Relaxed structures: Ga5P2AsSb2

The amount of Zn in Ga5P2AsSb2 was varied, by putting it in place of one Ga atom (next to 1 As and 3 Sb) in cells of 30 and 10 atoms. In each cell the atoms and the lattice relaxed.

Ga5P2AsSb2 (R3m), relaxed in PBEsol (VASP):
{"group": "R3m", "cell": {"a": 4.07, "c": 49.936}, "sites": [["As", "3a", 0, 0, 0.5453], ["Ga", "3a", 0, 0, 0.0004], ["Ga", "3a", 0, 0, 0.1961], ["Ga", "3a", 0, 0, 0.4072], ["Ga", "3a", 0, 0, 0.5941], ["Ga", "3a", 0, 0, 0.8017], ["P", "3a", 0, 0, 0.1489], ["P", "3a", 0, 0, 0.7543], ["Sb", "3a", 0, 0, 0.3541], ["Sb", "3a", 0, 0, 0.948]]}

Ga5P2AsSb2 (R3m), relaxed in r2SCAN+D3(BJ) (VASP):
{"group": "R3m", "cell": {"a": 4.061, "c": 49.833}, "sites": [["As", "3a", 0, 0, 0.4546], ["Ga", "3a", 0, 0, 0.1984], ["Ga", "3a", 0, 0, 0.4058], ["Ga", "3a", 0, 0, 0.593], ["Ga", "3a", 0, 0, 0.8038], ["Ga", "3a", 0, 0, 0.9996], ["P", "3a", 0, 0, 0.2458], ["P", "3a", 0, 0, 0.851], ["Sb", "3a", 0, 0, 0.0521], ["Sb", "3a", 0, 0, 0.646]]}

Ga5P2AsSb2 (R3m), relaxed in vdW-DF-C09 (SIESTA):
{"group": "R3m", "cell": {"a": 4.108, "c": 50.337}, "sites": [["As", "3a", 0, 0, 0.4547], ["Ga", "3a", 0, 0, 0.1983], ["Ga", "3a", 0, 0, 0.4058], ["Ga", "3a", 0, 0, 0.5929], ["Ga", "3a", 0, 0, 0.8038], ["Ga", "3a", 0, 0, 0.9996], ["P", "3a", 0, 0, 0.2458], ["P", "3a", 0, 0, 0.8511], ["Sb", "3a", 0, 0, 0.052], ["Sb", "3a", 0, 0, 0.6459]]}

Zn substituting for Ga (next to 1 As and 3 Sb) in Ga5P2AsSb2 (R3m), 6.67% Zn, relaxed in PBEsol (VASP):
30
Lattice="-6.0577 3.4983 0.0002 -0.0008 6.9953 -0.0002 -2.0184 -1.1653 -16.7637" pbc="T T T"
Sb -4.036 2.397 -14.168
Sb -6 5.8 -14.168
Sb -2.074 5.798 -14.168
Ga -2.017 1.167 -13.127
Ga -6.056 8.163 -13.127
Zn -4.037 4.665 -13.003
As -2.019 1.166 -10.681
As -6.059 8.162 -10.681
As -4.039 4.664 -10.635
Ga -6.052 3.502 -9.857
Ga -2.027 3.501 -9.857
Ga -4.04 6.988 -9.857
P -6.064 3.495 -7.492
P -2.011 3.494 -7.492
P -4.038 7.005 -7.492
Ga -4.037 2.336 -6.784
Ga -6.054 5.829 -6.784
Ga -2.022 5.828 -6.785
P -4.04 2.334 -4.416
P -6.057 5.828 -4.416
P -2.023 5.828 -4.418
Ga -2.021 1.164 -3.712
Ga -4.04 4.663 -3.706
Ga -6.061 8.161 -3.712
Sb -2.018 1.156 -1.065
Sb -4.029 4.67 -1.061
Sb -6.067 8.168 -1.065
Ga -6.046 3.505 -0.003
Ga -2.018 3.483 -0.003
Ga -4.051 7.004 -0.003

Zn substituting for Ga (next to 1 As and 3 Sb) in Ga5P2AsSb2 (R3m), 6.67% Zn, relaxed in vdW-DF-C09 (SIESTA):
30
Lattice="-6.1134 3.5306 0.0002 -0.0009 7.0597 -0.0002 -2.0366 -1.1758 -16.9001" pbc="T T T"
Sb -4.075 2.418 -14.283
Sb -6.058 5.853 -14.283
Sb -2.092 5.853 -14.283
Ga -2.037 1.178 -13.238
Ga -6.113 8.237 -13.238
Zn -4.074 4.708 -13.11
As -2.038 1.177 -10.769
As -6.114 8.237 -10.769
As -4.075 4.707 -10.725
Ga -6.107 3.534 -9.943
Ga -2.044 3.533 -9.943
Ga -4.076 7.054 -9.943
P -6.121 3.526 -7.554
P -2.031 3.525 -7.554
P -4.077 7.069 -7.554
Ga -4.076 2.357 -6.842
Ga -6.111 5.882 -6.842
Ga -2.042 5.881 -6.844
P -2.04 5.882 -4.452
P -4.075 2.357 -4.449
P -6.111 5.883 -4.449
Ga -2.037 1.177 -3.735
Ga -4.075 4.707 -3.728
Ga -6.114 8.238 -3.735
Sb -2.037 1.166 -1.07
Sb -4.065 4.713 -1.065
Sb -6.123 8.243 -1.07
Ga -6.1 3.538 -0.002
Ga -2.036 3.514 -0.003
Ga -4.089 7.07 -0.003

Zn substituting for Ga (next to 1 As and 3 Sb) in Ga5P2AsSb2 (R3m), 20% Zn, relaxed in PBEsol (VASP):
10
Lattice="3.9845 0 0 -1.9923 -3.4507 0 0 2.3005 -17.0071" pbc="T T T"
Sb 1.992 -1.15 -14.428
Zn 1.992 1.15 -13.18
As 1.992 1.15 -10.799
Ga 0 0 -9.968
P 0 0 -7.597
Ga 1.992 -1.15 -6.88
P 1.992 -1.15 -4.505
Ga 0 -2.3 -3.785
Sb 0 -2.3 -1.132
Ga 0 0 -0.005

Zn substituting for Ga (next to 1 As and 3 Sb) in Ga5P2AsSb2 (R3m), 20% Zn, relaxed in r2SCAN+D3(BJ) (VASP):
10
Lattice="3.9801 0 0 -1.99 -3.4468 0 0 2.2979 -16.9668" pbc="T T T"
Sb 1.99 -1.149 -14.393
Zn 1.99 1.149 -13.149
As 1.99 1.149 -10.772
Ga 0 0 -9.95
P 0 0 -7.582
Ga 1.99 -1.149 -6.867
P 1.99 -1.149 -4.493
Ga 0 -2.298 -3.775
Sb 0 -2.298 -1.124
Ga 0 0 -0.004

Zn substituting for Ga (next to 1 As and 3 Sb) in Ga5P2AsSb2 (R3m), 20% Zn, relaxed in vdW-DF-C09 (SIESTA):
10
Lattice="4.0202 0 0 -2.0101 -3.4816 0 0 2.3211 -17.118" pbc="T T T"
Ga 0 2.321 -17.115
Sb 2.01 -1.161 -14.515
Zn 2.01 1.161 -13.271
As 2.01 1.161 -10.875
Ga 0 0 -10.044
P 0 0 -7.651
Ga 2.01 -1.161 -6.932
P 2.01 -1.161 -4.533
Ga 0 -2.321 -3.803
Sb 0 -2.321 -1.131
